Relaxed structures: Cu3Ag

Biaxial strain was applied to Cu3Ag in the (001) plane. Positive strain is tensile. The atoms and the rest of the lattice relaxed, so that the only stress is the imposed one.

Cu3Ag (Pm-3m), relaxed in TPSS (VASP):
{"group": "Pm-3m", "cell": {"a": 3.722}, "sites": [["Ag", "1a", 0, 0, 0], ["Cu", "3c", 0, 0.5, 0.5]]}

Cu3Ag (Pm-3m), relaxed in AM05 (SIESTA):
{"group": "Pm-3m", "cell": {"a": 3.703}, "sites": [["Ag", "1a", 0, 0, 0], ["Cu", "3c", 0, 0.5, 0.5]]}

Cu3Ag (Pm-3m), -2% biaxial strain in the (001) plane, relaxed in r2SCAN (VASP):
{"group": "P4/mmm", "cell": {"a": 3.655, "c": 3.827}, "sites": [["Ag", "1a", 0, 0, 0], ["Cu", "1c", 0.5, 0.5, 0], ["Cu", "2e", 0, 0.5, 0.5]]}

Cu3Ag (Pm-3m), -2% biaxial strain in the (001) plane, relaxed in PBEsol (VASP):
{"group": "P4/mmm", "cell": {"a": 3.632, "c": 3.804}, "sites": [["Ag", "1a", 0, 0, 0], ["Cu", "1c", 0.5, 0.5, 0], ["Cu", "2e", 0, 0.5, 0.5]]}

Cu3Ag (Pm-3m), -2% biaxial strain in the (001) plane, relaxed in TPSS (VASP):
{"group": "P4/mmm", "cell": {"a": 3.648, "c": 3.82}, "sites": [["Ag", "1a", 0, 0, 0], ["Cu", "1c", 0.5, 0.5, 0], ["Cu", "2e", 0, 0.5, 0.5]]}

Cu3Ag (Pm-3m), -2% biaxial strain in the (001) plane, relaxed in AM05 (SIESTA):
{"group": "P4/mmm", "cell": {"a": 3.629, "c": 3.797}, "sites": [["Ag", "1a", 0, 0, 0], ["Cu", "1c", 0.5, 0.5, 0], ["Cu", "2e", 0, 0.5, 0.5]]}

Cu3Ag (Pm-3m), -1% biaxial strain in the (001) plane, relaxed in r2SCAN (VASP):
{"group": "P4/mmm", "cell": {"a": 3.693, "c": 3.776}, "sites": [["Ag", "1a", 0, 0, 0], ["Cu", "1c", 0.5, 0.5, 0], ["Cu", "2e", 0, 0.5, 0.5]]}

Cu3Ag (Pm-3m), -1% biaxial strain in the (001) plane, relaxed in PBEsol (VASP):
{"group": "P4/mmm", "cell": {"a": 3.669, "c": 3.753}, "sites": [["Ag", "1a", 0, 0, 0], ["Cu", "1c", 0.5, 0.5, 0], ["Cu", "2e", 0, 0.5, 0.5]]}

Cu3Ag (Pm-3m), -1% biaxial strain in the (001) plane, relaxed in TPSS (VASP):
{"group": "P4/mmm", "cell": {"a": 3.685, "c": 3.77}, "sites": [["Ag", "1a", 0, 0, 0], ["Cu", "1c", 0.5, 0.5, 0], ["Cu", "2e", 0, 0.5, 0.5]]}

Cu3Ag (Pm-3m), -1% biaxial strain in the (001) plane, relaxed in AM05 (SIESTA):
{"group": "P4/mmm", "cell": {"a": 3.666, "c": 3.746}, "sites": [["Ag", "1a", 0, 0, 0], ["Cu", "1c", 0.5, 0.5, 0], ["Cu", "2e", 0, 0.5, 0.5]]}

Cu3Ag (Pm-3m), +1% biaxial strain in the (001) plane, relaxed in r2SCAN (VASP):
{"group": "P4/mmm", "cell": {"a": 3.767, "c": 3.676}, "sites": [["Ag", "1a", 0, 0, 0], ["Cu", "1c", 0.5, 0.5, 0], ["Cu", "2e", 0, 0.5, 0.5]]}

Cu3Ag (Pm-3m), +1% biaxial strain in the (001) plane, relaxed in PBEsol (VASP):
{"group": "P4/mmm", "cell": {"a": 3.743, "c": 3.655}, "sites": [["Ag", "1a", 0, 0, 0], ["Cu", "1c", 0.5, 0.5, 0], ["Cu", "2e", 0, 0.5, 0.5]]}

Cu3Ag (Pm-3m), +1% biaxial strain in the (001) plane, relaxed in TPSS (VASP):
{"group": "P4/mmm", "cell": {"a": 3.759, "c": 3.669}, "sites": [["Ag", "1a", 0, 0, 0], ["Cu", "1c", 0.5, 0.5, 0], ["Cu", "2e", 0, 0.5, 0.5]]}

Cu3Ag (Pm-3m), +1% biaxial strain in the (001) plane, relaxed in AM05 (SIESTA):
{"group": "P4/mmm", "cell": {"a": 3.74, "c": 3.627}, "sites": [["Ag", "1a", 0, 0, 0], ["Cu", "1c", 0.5, 0.5, 0], ["Cu", "2e", 0, 0.5, 0.5]]}

Cu3Ag (Pm-3m), +2% biaxial strain in the (001) plane, relaxed in r2SCAN (VASP):
{"group": "P4/mmm", "cell": {"a": 3.804, "c": 3.622}, "sites": [["Ag", "1a", 0, 0, 0], ["Cu", "1c", 0.5, 0.5, 0], ["Cu", "2e", 0, 0.5, 0.5]]}

Cu3Ag (Pm-3m), +2% biaxial strain in the (001) plane, relaxed in PBEsol (VASP):
{"group": "P4/mmm", "cell": {"a": 3.78, "c": 3.604}, "sites": [["Ag", "1a", 0, 0, 0], ["Cu", "1c", 0.5, 0.5, 0], ["Cu", "2e", 0, 0.5, 0.5]]}

Cu3Ag (Pm-3m), +2% biaxial strain in the (001) plane, relaxed in TPSS (VASP):
{"group": "P4/mmm", "cell": {"a": 3.797, "c": 3.618}, "sites": [["Ag", "1a", 0, 0, 0], ["Cu", "1c", 0.5, 0.5, 0], ["Cu", "2e", 0, 0.5, 0.5]]}

Cu3Ag (Pm-3m), +2% biaxial strain in the (001) plane, relaxed in AM05 (SIESTA):
{"group": "P4/mmm", "cell": {"a": 3.777, "c": 3.575}, "sites": [["Ag", "1a", 0, 0, 0], ["Cu", "1c", 0.5, 0.5, 0], ["Cu", "2e", 0, 0.5, 0.5]]}

Cu3Ag (Pm-3m), +2% biaxial strain in the (001) plane, other dimensions held, relaxed in r2SCAN (VASP):
{"group": "P4/mmm", "cell": {"a": 3.804, "c": 3.73}, "sites": [["Ag", "1a", 0, 0, 0], ["Cu", "1c", 0.5, 0.5, 0], ["Cu", "2e", 0, 0.5, 0.5]]}

Cu3Ag (Pm-3m), +2% biaxial strain in the (001) plane, other dimensions held, relaxed in PBEsol (VASP):
{"group": "P4/mmm", "cell": {"a": 3.78, "c": 3.706}, "sites": [["Ag", "1a", 0, 0, 0], ["Cu", "1c", 0.5, 0.5, 0], ["Cu", "2e", 0, 0.5, 0.5]]}

Cu3Ag (Pm-3m), +2% biaxial strain in the (001) plane, other dimensions held, relaxed in TPSS (VASP):
{"group": "P4/mmm", "cell": {"a": 3.797, "c": 3.722}, "sites": [["Ag", "1a", 0, 0, 0], ["Cu", "1c", 0.5, 0.5, 0], ["Cu", "2e", 0, 0.5, 0.5]]}

Cu3Ag (Pm-3m), +2% biaxial strain in the (001) plane, other dimensions held, relaxed in AM05 (SIESTA):
{"group": "P4/mmm", "cell": {"a": 3.777, "c": 3.703}, "sites": [["Ag", "1a", 0, 0, 0], ["Cu", "1c", 0.5, 0.5, 0], ["Cu", "2e", 0, 0.5, 0.5]]}
